ZrV2N3 (P-3m1)

ZrV2N3 was built from HfNb2N3 (P-3m1; itself made from NbN by substitution) by replacing Hf by Zr, then replacing Nb by V.

How was it computed?
The geometry is from PBEsol (VASP, 520 eV cutoff) under symmetry constraints. Values from the machine-learned potential PET-OMAD-S follow a separate relaxation.

Computing times, on virtual CPUs of a shared server
Method | k-points | One run
PBEsol (VASP) | 15×15×5 | 2.1 min on 1 CPU
PET-OMAD-S | n/a | under 1 s on 1 CPU
One run is the wall time to compute the 6-atom cell from scratch, at fixed geometry with those k-points, plus any analysis of its bands, orbitals and charges, which differs between methods.

The density of states is a broadened average over interpolated bands, and can be 20% or more from the value at the Fermi level itself.

What does the calculation predict?
Property | PBEsol | PET-OMAD-S
Formation energy (eV/atom) | −1.373 | −1.384
Volume per atom (Å³) | 9.54 | 9.54
Bulk modulus (GPa) | n/a | 275
Density of states at E_F (states/eV per atom) | 0.68 | n/a

It has no band gap in PBEsol, and the states at the Fermi level are mainly V d.

What is known of its stability?
At 0 K, PET-OMAD-S finds it unstable, with imaginary vibration in a supercell of 24 atoms (down to 37i cm⁻¹).

Where are the atoms?
The crystal is trigonal, P-3m1 (No. 164), with a = 3.014 Å, c = 7.279 Å. Its sites are N 2d (2/3, 1/3, 0.191), 1b (0, 0, 1/2); V 2d (1/3, 2/3, 0.344); Zr 1a (0, 0, 0).